Ag3AuCd2Ge2S4Se4 (C2)

Ag3AuCd2Ge2S4Se4 was derived from Cu2CdGeS2Se2 (Fmm2) by replacing 75% of the Cu by Ag in an ordered pattern, then replacing Cu by Au.

HSE06: hybrid DFT (VASP), gave the structure
r2SCAN: meta-GGA DFT (VASP), relaxed for itself

Computing times, on virtual CPUs of a shared Intel Xeon server
Method | k-points | One run
HSE06 (VASP) | 2×2×2 | 6.1 min on 12 CPUs
r2SCAN (VASP) | 4×4×3 | 3.6 min on 12 CPUs
LMBJ (VASP) | 4×4×3 | 7.6 min on 2 CPUs
SCAN0 (VASP) | 2×2×2 | 4.1 min on 12 CPUs
One run is the wall time to compute the 16-atom cell from scratch, at fixed geometry with those k-points, plus any analysis of its bands, orbitals and charges, which differs between methods. Semilocal runs correct the energies, forces and stresses of HSE06 (VASP) for a coarse k-mesh, and a single run's time leaves them out.

An atom moved by 0.9 Å as the cell relaxed, so its bonds may not be those that it was built with. The formation energy's elemental references include the S8 molecule. The HSE06 k-mesh is coarse, which can put its gap about 0.05 eV off.

The crystal is monoclinic (C2). Its primitive cell in extended XYZ format, in Å:
16
Lattice="0.0454 4.108 -6.0489 0.0454 4.108 6.0489 8.0694 0.0891 0" pbc="T T T"
S 2.245 4.152 4.645
S 6.37 4.36 -1.422
S 5.825 3.99 4.627
S 1.881 4.109 -1.404
Ag 2.085 6.184 0.026
Ag 2.04 2.076 0.233
Ag 6.12 6.229 0.354
Au 6.075 2.121 -1.022
Ge 3.997 4.075 3.257
Ge 0.129 4.185 -2.792
Se 4.02 6.011 1.88
Se 7.955 1.957 1.757
Se 4.194 2.285 1.757
Se 0.15 6.357 1.88
Cd 4.058 4.21 -2.804
Cd 0.067 4.051 3.245

Band gap (eV): HSE06 gives 1.47, r2SCAN gives 0.83
Formation energy (eV/atom): HSE06 gives −0.380, r2SCAN gives −0.370
Volume per atom (Å³): HSE06 gives 25.06, r2SCAN gives 24.75

In HSE06 the gap is direct; the valence edge is mainly Se p and Ag d. SCAN0 typically makes a semiconductor's gap 0.7 eV too wide. The hybrid SCAN0 in the program VASP disagrees on the band gap, giving 2.28 eV. All-electron WC in the program Elk disagrees on the band gap, giving 0.41 eV.

At 0 K, the machine-learned potential PET-MAD-S 1.6 finds no imaginary vibration at the zone centre.